RhCo4 (R-3m)

The starting structure is that of Co (Fm-3m), with 1/5 of the Co replaced by Rh in one ordered arrangement.

Structure relaxed by PBEsol in the program VASP. Also run on that structure: SCAN (VASP). Relaxed separately: the machine-learned potential PET-OMat-S.

Computing times, on virtual CPUs of a shared server
Method | k-points | One run
PBEsol (VASP) | 16×16×16 | 4.2 min on 8 CPUs
SCAN (VASP) | 16×16×16 | 21 min on 16 CPUs
PET-OMat-S | n/a | under 1 s on 1 CPU
One run is the wall time to compute the 5-atom cell from scratch, at fixed geometry with those k-points, plus any analysis of its bands, orbitals and charges, which differs between methods.

The density of states is a broadened average over interpolated bands, and can be 20% or more from the value at the Fermi level itself. Bulk RhCo4 was computed with parallel spins. At its relaxed geometry under PBEsol, one antiparallel start ends about 135 meV per magnetic atom higher, and no other order was tried. The k-mesh alone can make changes of about 3% in the density of states, so its trend here is hardly resolved.

Formation energy (eV/atom): PBEsol gives 0.083, PET-OMat-S gives 0.064
Spin moment per atom (μB): PBEsol gives 1.43, SCAN gives 1.61
Volume per atom (Å³): PBEsol gives 11.22, PET-OMat-S gives 11.71
Bulk modulus (GPa): PET-OMat-S gives 176
Density of states at E_F (states/eV per atom): PBEsol gives 1.28, SCAN gives 0.78

It has no band gap in PBEsol, and the states at the Fermi level are mainly Co d and Rh d.

At 0 K, PET-OMat-S finds no imaginary vibration in a supercell of 80 atoms. In PBEsol it is unstable against its elements.

{"space_group": "R-3m (No. 166, hexagonal axes)", "abc_angstrom": [2.531, 2.531, 30.356], "angles": [90, 90, 120], "sites": [["Co", "6c", 0, 0, 0.1992], ["Co", "6c", 0, 0, 0.4036], ["Rh", "3a", 0, 0, 0]]}